Relaxed structures: CrTe

In CrTe, one Cr atom in 16 was replaced by Mn or Fe. All runs used one cell of 32 atoms, in which the atoms and the lattice relaxed.

CrTe (Fm-3m), spin-polarized, relaxed in PBE (VASP):
{"group": "Fm-3m", "cell": {"a": 5.723}, "sites": [["Cr", "4a", 0, 0, 0], ["Te", "4b", 0, 0, 0.5]]}

Mn substituting for Cr in CrTe (Fm-3m), 1 in 16, spin-polarized, relaxed in PBE (VASP):
{"group": "Im-3m", "cell": {"a": 11.451}, "sites": [["Cr", "6b", 0, 0, 0.5], ["Cr", "24h", 0, 0.2503, 0.2503], ["Mn", "2a", 0, 0, 0], ["Te", "8c", 0.25, 0.25, 0.25], ["Te", "12d", 0, 0.25, 0.5], ["Te", "12e", 0, 0, 0.2518]]}

Fe substituting for Cr in CrTe (Fm-3m), 1 in 16, spin-polarized, relaxed in PBE (VASP):
{"group": "Im-3m", "cell": {"a": 11.396}, "sites": [["Cr", "6b", 0, 0, 0.5], ["Cr", "24h", 0, 0.2495, 0.2495], ["Fe", "2a", 0, 0, 0], ["Te", "8c", 0.25, 0.25, 0.25], ["Te", "12d", 0, 0.25, 0.5], ["Te", "12e", 0, 0, 0.2491]]}
